Relaxed structures: Zn2NI

In Zn2NI, one I atom in 8 was replaced by Br or Te. All runs used one cell of 32 atoms, in which the atoms and the lattice relaxed.

Zn2NI (Pnma), relaxed in HSE06:
{"group": "Pnma", "cell": {"a": 6.376, "b": 6.265, "c": 8.033}, "sites": [["I", "4c", 0.0794, 0.75, 0.383], ["N", "4c", 0.0542, 0.75, 0.8734], ["Zn", "4a", 0, 0, 0], ["Zn", "4c", 0.1578, 0.25, 0.2994]]}

Zn2NI (Pnma), relaxed in PBEsol:
{"group": "Pnma", "cell": {"a": 6.33, "b": 6.205, "c": 7.843}, "sites": [["I", "4c", 0.0832, 0.25, 0.3818], ["N", "4c", 0.0606, 0.25, 0.8733], ["Zn", "4a", 0, 0, 0], ["Zn", "4c", 0.1488, 0.75, 0.3047]]}

Zn2NI (Pnma), relaxed in r2SCAN:
{"group": "Pnma", "cell": {"a": 6.379, "b": 6.254, "c": 7.946}, "sites": [["I", "4c", 0.0823, 0.75, 0.3826], ["N", "4c", 0.0567, 0.75, 0.8734], ["Zn", "4a", 0, 0, 0], ["Zn", "4c", 0.1561, 0.25, 0.2995]]}

Br substituting for I in Zn2NI (Pnma), 1 in 8, relaxed in HSE06:
32
Lattice="-6.3493 6.2513 0.003 6.3493 6.2513 -0.003 0.0038 -6.2513 -8.0085" pbc="T T T"
N 0.356 -1.552 -6.998
I -3.614 1.563 -7.039
I 2.608 1.563 -7.001
N 0.356 4.678 -6.998
Zn 2.196 -1.564 -6.415
Zn 2.196 4.69 -6.415
Zn -0.973 -1.563 -5.596
Zn -0.973 4.689 -5.596
N -2.809 4.68 -5.018
N 3.54 4.697 -5.021
I -0.488 7.814 -4.951
Br -0.548 1.563 -4.789
Zn -3.131 0.018 -4.015
Zn 3.169 -0.004 -4.013
Zn -3.131 3.108 -4.015
Zn 3.169 3.13 -4.013
I 0.497 -1.532 -3.086
I 0.497 4.657 -3.086
N -3.514 1.563 -2.987
N 2.805 1.563 -3.006
Zn 0.934 1.563 -2.484
Zn 0.992 7.814 -2.425
Zn -2.174 1.563 -1.598
Zn -2.203 7.814 -1.609
N -0.343 1.563 -1.008
N -0.357 7.814 -1.031
I -2.68 4.67 -0.936
I 3.669 4.707 -0.939
Zn 0.002 3.132 -0.004
Zn -6.347 6.245 -0.001
Zn 0.001 6.254 -0.012
Zn 0.001 9.374 -0.012

Br substituting for I in Zn2NI (Pnma), 1 in 8, relaxed in PBEsol:
32
Lattice="-6.3049 6.1886 0.0006 6.3049 6.1886 -0.0006 0.0008 -6.1886 -7.8243" pbc="T T T"
I -3.625 1.547 -6.869
N 0.39 -1.535 -6.836
I 2.575 1.547 -6.847
N 0.39 4.63 -6.836
Zn 2.23 -1.554 -6.301
Zn 2.23 4.648 -6.301
Zn -0.918 -1.541 -5.434
Zn -0.918 4.636 -5.434
N -2.753 4.63 -4.904
N 3.552 4.652 -4.904
I -0.516 7.736 -4.844
Br -0.564 1.547 -4.711
Zn -3.109 0.019 -3.918
Zn 3.147 -0.006 -3.917
Zn -3.109 3.075 -3.918
Zn 3.147 3.101 -3.917
I 0.52 -1.514 -3.002
I 0.52 4.609 -3.002
N -3.526 1.547 -2.911
N 2.741 1.547 -2.937
Zn 0.871 1.547 -2.465
Zn 0.932 7.736 -2.406
Zn -2.223 1.547 -1.5
Zn -2.243 7.736 -1.538
N -0.38 1.547 -0.986
N -0.396 7.736 -1.009
I -2.634 4.632 -0.928
I 3.671 4.651 -0.928
Zn 0.004 3.1 -0.004
Zn -6.3 6.183 -0.003
Zn -0.001 6.192 -0.014
Zn -0.001 9.279 -0.014

Br substituting for I in Zn2NI (Pnma), 1 in 8, relaxed in r2SCAN:
32
Lattice="-6.35 6.2359 0.0014 6.35 6.2359 -0.0014 0.0017 -6.2359 -7.9259" pbc="T T T"
I -3.636 1.559 -6.966
N 0.37 -1.547 -6.925
I 2.583 1.559 -6.919
N 0.37 4.665 -6.925
Zn 2.204 -1.562 -6.347
Zn 2.204 4.68 -6.347
Zn -0.965 -1.55 -5.538
Zn -0.965 4.668 -5.538
N -2.795 4.667 -4.967
N 3.555 4.687 -4.968
I -0.507 7.795 -4.9
Br -0.57 1.559 -4.761
Zn -3.131 0.02 -3.977
Zn 3.169 -0.005 -3.971
Zn -3.131 3.098 -3.977
Zn 3.169 3.123 -3.971
I 0.513 -1.518 -3.055
I 0.513 4.636 -3.055
N -3.529 1.559 -2.956
N 2.79 1.559 -2.975
Zn 0.928 1.559 -2.452
Zn 0.983 7.795 -2.399
Zn -2.183 1.559 -1.583
Zn -2.212 7.795 -1.594
N -0.359 1.559 -0.995
N -0.372 7.795 -1.02
I -2.663 4.656 -0.93
I 3.687 4.698 -0.931
Zn -0.001 3.126 -0.002
Zn 0.002 6.243 -0.007
Zn 0.002 9.347 -0.007
Zn -0.001 12.464 -0.002

Te substituting for I in Zn2NI (Pnma), 1 in 8, spin-polarized, relaxed in HSE06:
32
Lattice="-6.3479 6.2697 -0.0202 6.3479 6.2697 0.0202 -0.0247 -6.2697 -8.0567" pbc="T T T"
Zn -0.026 -6.265 -8.052
Zn -0.026 -3.139 -8.052
N 0.325 -1.566 -7.052
I -3.656 1.567 -7.144
N 0.325 4.701 -7.052
I 2.403 1.567 -6.75
Zn 2.147 -1.574 -6.422
Zn 2.147 4.709 -6.422
Zn -1.005 -1.393 -5.644
Zn -1.005 4.528 -5.644
N -2.846 4.697 -5.056
Te -0.46 1.567 -5.004
N 3.502 4.708 -5.036
I -0.504 7.837 -5.02
Zn -3.117 6.295 -4.06
Zn 3.231 3.11 -4.04
Zn -3.231 3.164 -4.027
Zn 3.117 6.241 -4.007
I 0.485 -1.612 -3.06
I 0.485 4.747 -3.06
N -3.502 1.567 -3.04
N 2.855 1.567 -2.984
Zn 0.947 1.567 -2.543
Zn 0.977 7.837 -2.459
Zn -2.073 1.567 -1.764
Zn -2.179 7.837 -1.606
N -0.322 1.567 -1.026
N -0.336 7.837 -1.035
I -2.7 4.575 -0.902
I 3.648 4.83 -0.881
Zn -0.002 6.257 -0.031
Zn -0.002 9.417 -0.031

Te substituting for I in Zn2NI (Pnma), 1 in 8, spin-polarized, relaxed in PBEsol:
32
Lattice="-6.2951 6.2159 -0.0239 6.2951 6.2159 0.0239 -0.0298 -6.2159 -7.8386" pbc="T T T"
Zn -6.314 0.006 -7.852
Zn -0.019 -3.114 -7.828
N 0.365 -1.553 -6.863
I -3.661 1.554 -6.898
N 0.365 4.661 -6.863
I 2.428 1.554 -6.663
Zn 2.184 -1.566 -6.277
Zn 2.184 4.674 -6.277
Zn -0.936 -1.374 -5.444
Zn -0.936 4.482 -5.444
Te -0.503 1.554 -4.94
N -2.78 4.657 -4.914
N 3.515 4.667 -4.89
I -0.542 7.77 -4.881
Zn -3.174 3.127 -3.909
Zn 3.187 3.09 -3.912
Zn -3.108 6.233 -3.936
Zn 3.121 6.197 -3.885
I 0.506 -1.574 -2.982
I 0.506 4.682 -2.982
N -3.519 1.554 -2.934
N 2.761 1.554 -2.9
Zn 0.842 1.554 -2.542
Zn 0.896 7.77 -2.448
Zn -2.147 1.554 -1.613
Zn -2.233 7.77 -1.525
N -0.362 1.554 -0.985
N -0.387 7.77 -1.013
I -2.643 4.588 -0.908
I 3.652 4.736 -0.884
Zn -0.01 6.209 -0.025
Zn -0.01 9.331 -0.025

Te substituting for I in Zn2NI (Pnma), 1 in 8, spin-polarized, relaxed in r2SCAN:
32
Lattice="-6.3479 6.2571 -0.02 6.3479 6.2571 0.02 -0.0248 -6.2571 -7.9639" pbc="T T T"
Zn -0.022 -3.135 -7.953
Zn -6.369 0.006 -7.973
N 0.344 -1.561 -6.971
I -3.68 1.564 -7.05
N 0.344 4.69 -6.971
I 2.414 1.564 -6.717
Zn 2.16 -1.572 -6.347
Zn 2.16 4.7 -6.347
Zn -0.99 -1.381 -5.574
Zn -0.99 4.51 -5.574
Te -0.493 1.564 -4.957
N -2.827 4.687 -4.994
N 3.521 4.698 -4.974
I -0.528 7.821 -4.961
Zn 3.228 3.107 -3.986
Zn -3.219 3.155 -3.976
Zn 3.129 6.231 -3.956
Zn -3.12 6.279 -4.006
I 0.506 -1.603 -3.026
N -3.519 1.564 -2.996
N 2.828 1.564 -2.951
I 0.506 4.731 -3.026
Zn 0.917 1.564 -2.531
Zn 0.96 7.821 -2.44
Zn -2.094 1.564 -1.722
Zn -2.198 7.821 -1.586
N -0.338 1.564 -1.007
N -0.358 7.821 -1.026
I -2.678 4.584 -0.898
I 3.67 4.802 -0.878
Zn -0.004 6.244 -0.035
Zn -0.004 9.399 -0.035
